Relaxed structures: RuCuAl4

Films of RuCuAl4 with (100) faces were cut to different thicknesses. Each has the bulk's composition, and bare surfaces. The in-plane lattice was held at the bulk's, and all atoms relaxed.

The (100) surface of RuCuAl4 (I422), 5.9 Å film, relaxed in PBEsol (Quantum ESPRESSO):
12
Lattice="5.9386 0 0 0 5.1129 0 0 0 18.0246" pbc="T T F"
Al 4.963 1.082 6.687
Al 0.975 4.031 6.687
Cu 2.969 2.556 7.387
Ru 2.969 0 7.657
Al 1.069 1.303 8.522
Al 4.87 3.81 8.522
Al 4.038 1.253 9.502
Al 1.9 3.86 9.502
Ru 0 2.556 10.368
Cu 0 0 10.637
Al 1.994 1.474 11.338
Al 3.945 3.639 11.338

The (100) surface of RuCuAl4 (I422), 8.9 Å film, relaxed in PBEsol (Quantum ESPRESSO):
18
Lattice="5.9386 0 0 0 5.1129 0 0 0 20.9962" pbc="T T F"
Al 5.009 1.226 6.816
Al 0.93 3.887 6.816
Cu 2.969 2.556 7.407
Ru 2.969 0 7.53
Al 1.163 1.293 8.627
Al 4.776 3.82 8.627
Al 3.936 1.229 9.527
Al 2.003 3.884 9.527
Cu 0 0 10.498
Ru 0 2.556 10.498
Al 2.003 1.229 11.469
Al 3.936 3.884 11.469
Al 4.776 1.293 12.369
Al 1.163 3.82 12.369
Ru 2.969 0 13.466
Cu 2.969 2.556 13.59
Al 0.93 1.226 14.18
Al 5.009 3.887 14.18

The (100) surface of RuCuAl4 (I422), 11.9 Å film, relaxed in PBEsol (Quantum ESPRESSO):
24
Lattice="5.9386 0 0 0 5.1129 0 0 0 23.9677" pbc="T T F"
Al 5 1.259 6.868
Al 0.939 3.854 6.868
Cu 2.969 2.556 7.438
Ru 2.969 0 7.6
Al 1.169 1.289 8.616
Al 4.769 3.824 8.616
Al 3.918 1.23 9.58
Al 2.021 3.883 9.58
Ru 0 2.556 10.41
Cu 0 0 10.49
Al 1.937 1.249 11.551
Al 4.001 3.864 11.551
Al 4.907 1.307 12.417
Al 1.032 3.806 12.417
Cu 2.969 2.556 13.478
Ru 2.969 0 13.557
Al 0.949 1.326 14.388
Al 4.99 3.786 14.388
Al 4.139 1.268 15.352
Al 1.8 3.845 15.352
Ru 0 2.556 16.368
Cu 0 0 16.529
Al 2.031 1.297 17.1
Al 3.908 3.815 17.1
